Cubic Li2KInF6 from first principles

Li2KInF6 was built from Rb2KInF6 (Fm-3m) by replacing Rb by Li.

r2SCAN: meta-GGA DFT (VASP), gave the structure
PBE0@PBE: hybrid DFT (GPAW), at the r2SCAN geometry
PBEsol: plane-wave DFT (VASP), relaxed for itself
PET-MAD-S 1.6: machine-learned potential, relaxed for itself

Computing times, on virtual CPUs of a shared server
Method | k-points | One run
r2SCAN (VASP) | 6×6×6 | not given
PBEsol (VASP) | 6×6×6 | not given
PBE0@PBE (GPAW) | 3×3×3 | 61 s on 2 CPUs
PET-MAD-S 1.6 | n/a | under 1 s on 1 CPU
One run is the wall time to compute the 10-atom cell from scratch, at fixed geometry with those k-points, plus any analysis of its bands, orbitals and charges, which differs between methods.

A machine-learned potential finds that this structure, once disturbed, distorts and gains at least 331 meV per atom.

The crystal is cubic, Fm-3m (No. 225), with a = 8.983 Å. Its sites are F 24e (0, 0, 0.230); K 4b (0, 0, 1/2); Li 8c (1/4, 1/4, 1/4); In 4a (0, 0, 0). K has 6 F at 2.43 Å; In has 6 F at 2.06 Å.

Property | Method and value
Band gap (eV) | r2SCAN gives 5.18, PBE0@PBE gives 7.13, PBEsol gives 4.45
Formation energy (eV/atom) | r2SCAN gives −2.587, PBEsol gives −2.372, PET-MAD-S 1.6 gives −2.579
Volume per atom (Å³) | r2SCAN gives 18.12, PBEsol gives 18.03, PET-MAD-S 1.6 gives 18.03
Harmonic-mean electron mass (m_e) | r2SCAN gives 0.674, PBEsol gives 0.654
Harmonic-mean hole mass (m_e) | r2SCAN gives 1.97, PBEsol gives 1.86

In r2SCAN the gap is indirect; the valence edge is mainly F p; the conduction edge is mainly In s, F s and Li s.

At 0 K, PET-MAD-S 1.6 finds it unstable, with imaginary vibration at the zone centre (down to 267i cm⁻¹).